Relaxed structures: Ga3AlN4

Hydrostatic pressure was applied to Ga3AlN4. The atoms and the lattice relaxed at each pressure.

Ga3AlN4 (Pm), at 5 GPa, relaxed in PBEsol (VASP):
{"group": "Pm", "cell": {"a": 5.099, "b": 3.138, "c": 5.432, "beta": 90.04}, "sites": [["Al", "1b", 0.4977, 0.5, 0.8326], ["Ga", "1a", 0.4987, 0, 0.3338], ["Ga", "1a", 0.9995, 0, 0.6685], ["Ga", "1b", 0.9994, 0.5, 0.1651], ["N", "1a", 0.3808, 0, 0.6735], ["N", "1a", 0.878, 0, 0.3338], ["N", "1b", 0.3788, 0.5, 0.16], ["N", "1b", 0.8672, 0.5, 0.8327]]}

Ga3AlN4 (Pm), at 10 GPa, relaxed in PBEsol (VASP):
{"group": "Pm", "cell": {"a": 5.061, "b": 3.115, "c": 5.391, "beta": 90.04}, "sites": [["Al", "1b", 0.4976, 0.5, 0.8325], ["Ga", "1a", 0.4987, 0, 0.3339], ["Ga", "1a", 0.9996, 0, 0.6686], ["Ga", "1b", 0.9994, 0.5, 0.165], ["N", "1a", 0.3808, 0, 0.6735], ["N", "1a", 0.8781, 0, 0.3339], ["N", "1b", 0.3788, 0.5, 0.16], ["N", "1b", 0.8671, 0.5, 0.8326]]}

Ga3AlN4 (Pm), at 15 GPa, relaxed in PBEsol (VASP):
{"group": "Pm", "cell": {"a": 5.026, "b": 3.094, "c": 5.354, "beta": 90.05}, "sites": [["Al", "1b", 0.4975, 0.5, 0.8325], ["Ga", "1a", 0.4987, 0, 0.3339], ["Ga", "1a", 0.9996, 0, 0.6687], ["Ga", "1b", 0.9994, 0.5, 0.1649], ["N", "1a", 0.3808, 0, 0.6736], ["N", "1a", 0.8781, 0, 0.3339], ["N", "1b", 0.3788, 0.5, 0.16], ["N", "1b", 0.8669, 0.5, 0.8326]]}

Ga3AlN4 (Pm), at 20 GPa, relaxed in PBEsol (VASP):
{"group": "Pm", "cell": {"a": 4.994, "b": 3.075, "c": 5.321, "beta": 90.05}, "sites": [["Al", "1b", 0.4975, 0.5, 0.8325], ["Ga", "1a", 0.4988, 0, 0.334], ["Ga", "1a", 0.9997, 0, 0.6687], ["Ga", "1b", 0.9994, 0.5, 0.1648], ["N", "1a", 0.3808, 0, 0.6736], ["N", "1a", 0.8782, 0, 0.3339], ["N", "1b", 0.3789, 0.5, 0.16], ["N", "1b", 0.8668, 0.5, 0.8325]]}
